Relaxed structures: MgLaLuO4

Hydrostatic pressure was applied to MgLaLuO4. The atoms and the lattice relaxed at each pressure.

MgLaLuO4 (Aem2), unstable to distortion according to a learned potential, relaxed in PBEsol (VASP):
{"group": "Aem2", "cell": {"a": 5.56, "b": 5.404, "c": 11.812}, "sites": [["La", "4c", 0.2442, 0.25, 0.3945], ["Lu", "4c", 0.2675, 0.25, 0.1166], ["Mg", "4c", 0.249, 0.25, 0.7429], ["O", "4a", 0, 0, 0.2148], ["O", "4b", 0.5, 0, 0.2679], ["O", "4c", 0.1794, 0.25, 0.9389], ["O", "4c", 0.3517, 0.25, 0.5745]]}

MgLaLuO4 (Aem2), at 2 GPa, relaxed in r2SCAN (VASP):
{"group": "Aem2", "cell": {"a": 5.542, "b": 5.384, "c": 11.862}, "sites": [["La", "4c", 0.2443, 0.25, 0.3945], ["Lu", "4c", 0.2695, 0.25, 0.1175], ["Mg", "4c", 0.2487, 0.25, 0.7424], ["O", "4a", 0, 0, 0.2168], ["O", "4b", 0.5, 0, 0.2653], ["O", "4c", 0.1849, 0.25, 0.9384], ["O", "4c", 0.3465, 0.25, 0.5751]]}

MgLaLuO4 (Aem2), at 2 GPa, relaxed in PBEsol (VASP):
{"group": "Aem2", "cell": {"a": 5.536, "b": 5.371, "c": 11.764}, "sites": [["La", "4c", 0.244, 0.25, 0.3941], ["Lu", "4c", 0.2684, 0.25, 0.1167], ["Mg", "4c", 0.2485, 0.25, 0.7436], ["O", "4a", 0, 0, 0.2156], ["O", "4b", 0.5, 0, 0.2671], ["O", "4c", 0.1819, 0.25, 0.9382], ["O", "4c", 0.3494, 0.25, 0.5747]]}

MgLaLuO4 (Aem2), at 4 GPa, relaxed in r2SCAN (VASP):
{"group": "Aem2", "cell": {"a": 5.519, "b": 5.355, "c": 11.819}, "sites": [["La", "4c", 0.2444, 0.25, 0.3943], ["Lu", "4c", 0.27, 0.25, 0.1176], ["Mg", "4c", 0.2483, 0.25, 0.743], ["O", "4a", 0, 0, 0.2173], ["O", "4b", 0.5, 0, 0.2647], ["O", "4c", 0.1871, 0.25, 0.9378], ["O", "4c", 0.3446, 0.25, 0.5752]]}

MgLaLuO4 (Aem2), at 4 GPa, relaxed in PBEsol (VASP):
{"group": "Aem2", "cell": {"a": 5.512, "b": 5.34, "c": 11.723}, "sites": [["La", "4c", 0.244, 0.25, 0.3939], ["Lu", "4c", 0.2688, 0.25, 0.1168], ["Mg", "4c", 0.2482, 0.25, 0.7442], ["O", "4a", 0, 0, 0.2161], ["O", "4b", 0.5, 0, 0.2665], ["O", "4c", 0.1841, 0.25, 0.9376], ["O", "4c", 0.3474, 0.25, 0.5749]]}

MgLaLuO4 (Aem2), at 6 GPa, relaxed in r2SCAN (VASP):
{"group": "Aem2", "cell": {"a": 5.497, "b": 5.328, "c": 11.778}, "sites": [["La", "4c", 0.2444, 0.25, 0.3941], ["Lu", "4c", 0.2703, 0.25, 0.1176], ["Mg", "4c", 0.248, 0.25, 0.7436], ["O", "4a", 0, 0, 0.2178], ["O", "4b", 0.5, 0, 0.2642], ["O", "4c", 0.1891, 0.25, 0.9372], ["O", "4c", 0.3428, 0.25, 0.5754]]}

MgLaLuO4 (Aem2), at 6 GPa, relaxed in PBEsol (VASP):
{"group": "Aem2", "cell": {"a": 5.49, "b": 5.312, "c": 11.683}, "sites": [["La", "4c", 0.2439, 0.25, 0.3937], ["Lu", "4c", 0.2693, 0.25, 0.1169], ["Mg", "4c", 0.2479, 0.25, 0.7447], ["O", "4a", 0, 0, 0.2167], ["O", "4b", 0.5, 0, 0.2659], ["O", "4c", 0.1861, 0.25, 0.9371], ["O", "4c", 0.3456, 0.25, 0.5751]]}
